Relaxed structures: Y2Ir3Zn

In Y2Ir3Zn, one Ir atom in 12 was replaced by Mn or Rh. All runs used one cell of 24 atoms, in which the atoms and the lattice relaxed.

Y2Ir3Zn (R-3m), relaxed in r2SCAN+rVV10:
{"group": "R-3m", "cell": {"a": 5.476, "c": 12.147}, "sites": [["Ir", "9d", 0, 0.5, 0.5], ["Y", "6c", 0, 0, 0.3735], ["Zn", "3a", 0, 0, 0]]}

Mn substituting for Ir in Y2Ir3Zn (R-3m), 1 in 12, spin-polarized, relaxed in r2SCAN:
{"group": "C2/m", "cell": {"a": 10.318, "b": 11.075, "c": 7.483, "beta": 94.05}, "sites": [["Ir", "2b", 0, 0.5, 0], ["Ir", "4f", 0.25, 0.25, 0.5], ["Ir", "8j", 0.1187, 0.1261, 0.7564], ["Ir", "8j", 0.1255, 0.3761, 0.7489], ["Mn", "2a", 0, 0, 0], ["Y", "4i", 0.1215, 0.5, 0.3723], ["Y", "4i", 0.1271, 0, 0.3834], ["Y", "8j", 0.1273, 0.2535, 0.129], ["Zn", "4h", 0, 0.2508, 0.5], ["Zn", "4i", 0.2499, 0, 0.0005]]}

Mn substituting for Ir in Y2Ir3Zn (R-3m), 1 in 12, spin-polarized, relaxed in PBEsol:
{"group": "C2/m", "cell": {"a": 10.265, "b": 10.943, "c": 7.42, "beta": 93.65}, "sites": [["Ir", "2b", 0, 0.5, 0], ["Ir", "4f", 0.25, 0.25, 0.5], ["Ir", "8j", 0.1179, 0.1259, 0.7585], ["Ir", "8j", 0.1245, 0.3758, 0.7486], ["Mn", "2a", 0, 0, 0], ["Y", "4i", 0.1238, 0.5, 0.3731], ["Y", "4i", 0.1266, 0, 0.3807], ["Y", "8j", 0.1269, 0.2528, 0.128], ["Zn", "4h", 0, 0.2497, 0.5], ["Zn", "4i", 0.2484, 0, 0.0025]]}

Mn substituting for Ir in Y2Ir3Zn (R-3m), 1 in 12, spin-polarized, relaxed in r2SCAN+rVV10:
{"group": "C2/m", "cell": {"a": 10.281, "b": 11.032, "c": 7.456, "beta": 94.03}, "sites": [["Ir", "2b", 0, 0.5, 0], ["Ir", "4f", 0.25, 0.25, 0.5], ["Ir", "8j", 0.1188, 0.1261, 0.7564], ["Ir", "8j", 0.1255, 0.3761, 0.749], ["Mn", "2a", 0, 0, 0], ["Y", "4i", 0.122, 0.5, 0.3726], ["Y", "4i", 0.127, 0, 0.3831], ["Y", "8j", 0.1272, 0.2535, 0.1287], ["Zn", "4h", 0, 0.2508, 0.5], ["Zn", "4i", 0.2496, 0, 0.0007]]}

Rh substituting for Ir in Y2Ir3Zn (R-3m), 1 in 12, relaxed in r2SCAN:
{"group": "C2/m", "cell": {"a": 10.296, "b": 10.998, "c": 7.538, "beta": 95.44}, "sites": [["Ir", "2b", 0, 0.5, 0], ["Ir", "4f", 0.25, 0.25, 0.5], ["Ir", "8j", 0.1254, 0.3753, 0.7505], ["Ir", "8j", 0.1262, 0.1241, 0.7482], ["Rh", "2a", 0, 0, 0], ["Y", "4i", 0.1224, 0, 0.3716], ["Y", "4i", 0.1231, 0.5, 0.3744], ["Y", "8j", 0.1268, 0.2506, 0.1266], ["Zn", "4h", 0, 0.2502, 0.5], ["Zn", "4i", 0.2492, 0, 0.9993]]}

Rh substituting for Ir in Y2Ir3Zn (R-3m), 1 in 12, relaxed in PBEsol:
{"group": "C2/m", "cell": {"a": 10.252, "b": 10.892, "c": 7.486, "beta": 94.98}, "sites": [["Ir", "2b", 0, 0.5, 0], ["Ir", "4f", 0.25, 0.25, 0.5], ["Ir", "8j", 0.1254, 0.3752, 0.7505], ["Ir", "8j", 0.126, 0.1241, 0.7485], ["Rh", "2a", 0, 0, 0], ["Y", "4i", 0.1231, 0, 0.3724], ["Y", "4i", 0.1236, 0.5, 0.3747], ["Y", "8j", 0.1263, 0.2504, 0.1261], ["Zn", "4h", 0, 0.2502, 0.5], ["Zn", "4i", 0.2492, 0, 0.9994]]}

Rh substituting for Ir in Y2Ir3Zn (R-3m), 1 in 12, relaxed in r2SCAN+rVV10:
{"group": "C2/m", "cell": {"a": 10.261, "b": 10.957, "c": 7.511, "beta": 95.41}, "sites": [["Ir", "2b", 0, 0.5, 0], ["Ir", "4f", 0.25, 0.25, 0.5], ["Ir", "8j", 0.1254, 0.3752, 0.7505], ["Ir", "8j", 0.1261, 0.1241, 0.7483], ["Rh", "2a", 0, 0, 0], ["Y", "4i", 0.1227, 0, 0.3718], ["Y", "4i", 0.1233, 0.5, 0.3746], ["Y", "8j", 0.1266, 0.2505, 0.1264], ["Zn", "4h", 0, 0.2502, 0.5], ["Zn", "4i", 0.2492, 0, 0.9994]]}
